Relaxed structures: Sn5STe4

Biaxial strain was applied to Sn5STe4 in the (10-10) plane. Positive strain is tensile. Indices refer to the conventional cell of the ordered crystal (R-3m). On the cubic axes of the simpler crystal in which S and Te aren't told apart, (10-10) is of the type {211}. The atoms and the rest of the lattice relaxed, so that the only stress is the imposed one.

Sn5STe4 (R-3m), relaxed in GAM (VASP):
{"group": "R-3m", "cell": {"a": 4.592, "c": 56.231}, "sites": [["S", "3a", 0, 0, 0], ["Sn", "3b", 0, 0, 0.5], ["Sn", "6c", 0, 0, 0.0975], ["Sn", "6c", 0, 0, 0.3051], ["Te", "6c", 0, 0, 0.2012], ["Te", "6c", 0, 0, 0.3963]]}

Sn5STe4 (R-3m), -1% biaxial strain in the (10-10) plane, relaxed in r2SCAN (VASP):
{"group": "C2/m", "cell": {"a": 7.74, "b": 4.387, "c": 17.983, "beta": 97.82}, "sites": [["S", "2a", 0, 0, 0], ["Sn", "2d", 0, 0.5, 0.5], ["Sn", "4i", 0.0956, 0, 0.2916], ["Sn", "4i", 0.1916, 0.5, 0.0828], ["Te", "4i", 0.1052, 0.5, 0.8126], ["Te", "4i", 0.2017, 0, 0.604]]}

Sn5STe4 (R-3m), -1% biaxial strain in the (10-10) plane, relaxed in PBEsol (VASP):
{"group": "C2/m", "cell": {"a": 7.648, "b": 4.332, "c": 17.733, "beta": 97.77}, "sites": [["S", "2a", 0, 0, 0], ["Sn", "2d", 0, 0.5, 0.5], ["Sn", "4i", 0.0962, 0, 0.291], ["Sn", "4i", 0.1924, 0.5, 0.0816], ["Te", "4i", 0.1051, 0.5, 0.8135], ["Te", "4i", 0.2016, 0, 0.6044]]}

Sn5STe4 (R-3m), -1% biaxial strain in the (10-10) plane, relaxed in GAM (VASP):
{"group": "C2/m", "cell": {"a": 8.194, "b": 4.546, "c": 18.746, "beta": 98.22}, "sites": [["S", "2a", 0, 0, 0], ["Sn", "2d", 0, 0.5, 0.5], ["Sn", "4i", 0.0596, 0, 0.2932], ["Sn", "4i", 0.1522, 0.5, 0.0851], ["Te", "4i", 0.1105, 0.5, 0.8106], ["Te", "4i", 0.2039, 0, 0.6028]]}

Sn5STe4 (R-3m), +1% biaxial strain in the (10-10) plane, relaxed in r2SCAN (VASP):
{"group": "C2/m", "cell": {"a": 7.611, "b": 4.475, "c": 18.37, "beta": 98.35}, "sites": [["S", "2a", 0, 0, 0], ["Sn", "2d", 0, 0.5, 0.5], ["Sn", "4i", 0.0989, 0, 0.2919], ["Sn", "4i", 0.1975, 0.5, 0.0835], ["Te", "4i", 0.1031, 0.5, 0.8122], ["Te", "4i", 0.201, 0, 0.6039]]}

Sn5STe4 (R-3m), +1% biaxial strain in the (10-10) plane, relaxed in PBEsol (VASP):
{"group": "C2/m", "cell": {"a": 7.505, "b": 4.419, "c": 18.122, "beta": 98.45}, "sites": [["S", "2a", 0, 0, 0], ["Sn", "2d", 0, 0.5, 0.5], ["Sn", "4i", 0.0979, 0, 0.2913], ["Sn", "4i", 0.1956, 0.5, 0.0823], ["Te", "4i", 0.1038, 0.5, 0.813], ["Te", "4i", 0.2012, 0, 0.6041]]}

Sn5STe4 (R-3m), +1% biaxial strain in the (10-10) plane, relaxed in GAM (VASP):
{"group": "C2/m", "cell": {"a": 8.151, "b": 4.638, "c": 19.065, "beta": 96.96}, "sites": [["S", "2a", 0, 0, 0], ["Sn", "2d", 0, 0.5, 0.5], ["Sn", "4i", 0.1509, 0, 0.2945], ["Sn", "4i", 0.2298, 0, 0.9122], ["Te", "4i", 0.0852, 0.5, 0.8083], ["Te", "4i", 0.1977, 0, 0.6017]]}

Sn5STe4 (R-3m), +2% biaxial strain in the (10-10) plane, relaxed in r2SCAN (VASP):
{"group": "C2/m", "cell": {"a": 7.543, "b": 4.519, "c": 18.564, "beta": 98.62}, "sites": [["S", "2a", 0, 0, 0], ["Sn", "2d", 0, 0.5, 0.5], ["Sn", "4i", 0.1008, 0, 0.292], ["Sn", "4i", 0.2009, 0.5, 0.0838], ["Te", "4i", 0.1019, 0.5, 0.812], ["Te", "4i", 0.2006, 0, 0.6038]]}

Sn5STe4 (R-3m), +2% biaxial strain in the (10-10) plane, relaxed in PBEsol (VASP):
{"group": "C2/m", "cell": {"a": 7.436, "b": 4.463, "c": 18.316, "beta": 98.78}, "sites": [["S", "2a", 0, 0, 0], ["Sn", "2d", 0, 0.5, 0.5], ["Sn", "4i", 0.0988, 0, 0.2915], ["Sn", "4i", 0.1973, 0.5, 0.0826], ["Te", "4i", 0.1031, 0.5, 0.8127], ["Te", "4i", 0.201, 0, 0.604]]}

Sn5STe4 (R-3m), +2% biaxial strain in the (10-10) plane, relaxed in GAM (VASP):
{"group": "C2/m", "cell": {"a": 8.108, "b": 4.684, "c": 19.252, "beta": 96.95}, "sites": [["S", "2a", 0, 0, 0], ["Sn", "2d", 0, 0.5, 0.5], ["Sn", "4i", 0.1529, 0, 0.2949], ["Sn", "4i", 0.2267, 0, 0.9115], ["Te", "4i", 0.0835, 0.5, 0.8081], ["Te", "4i", 0.1972, 0, 0.6017]]}

Sn5STe4 (R-3m), +2% biaxial strain in the (10-10) plane, other dimensions held, relaxed in r2SCAN (VASP):
{"group": "C2/m", "cell": {"a": 7.674, "b": 4.519, "c": 18.534, "beta": 97.93}, "sites": [["S", "2a", 0, 0, 0], ["Sn", "2d", 0, 0.5, 0.5], ["Sn", "4i", 0.1004, 0, 0.2921], ["Sn", "4i", 0.2005, 0.5, 0.0839], ["Te", "4i", 0.1022, 0.5, 0.8118], ["Te", "4i", 0.2007, 0, 0.6038]]}

Sn5STe4 (R-3m), +2% biaxial strain in the (10-10) plane, other dimensions held, relaxed in PBEsol (VASP):
{"group": "C2/m", "cell": {"a": 7.578, "b": 4.463, "c": 18.279, "beta": 97.94}, "sites": [["S", "2a", 0, 0, 0], ["Sn", "2d", 0, 0.5, 0.5], ["Sn", "4i", 0.0984, 0, 0.2916], ["Sn", "4i", 0.1969, 0.5, 0.0827], ["Te", "4i", 0.1032, 0.5, 0.8126], ["Te", "4i", 0.201, 0, 0.604]]}

Sn5STe4 (R-3m), +2% biaxial strain in the (10-10) plane, other dimensions held, relaxed in GAM (VASP):
{"group": "C2/m", "cell": {"a": 7.954, "b": 4.684, "c": 19.299, "beta": 97.9}, "sites": [["S", "2a", 0, 0, 0], ["Sn", "2d", 0, 0.5, 0.5], ["Sn", "4i", 0.1423, 0, 0.2942], ["Sn", "4i", 0.2388, 0, 0.9128], ["Te", "4i", 0.089, 0.5, 0.8088], ["Te", "4i", 0.1981, 0, 0.6022]]}
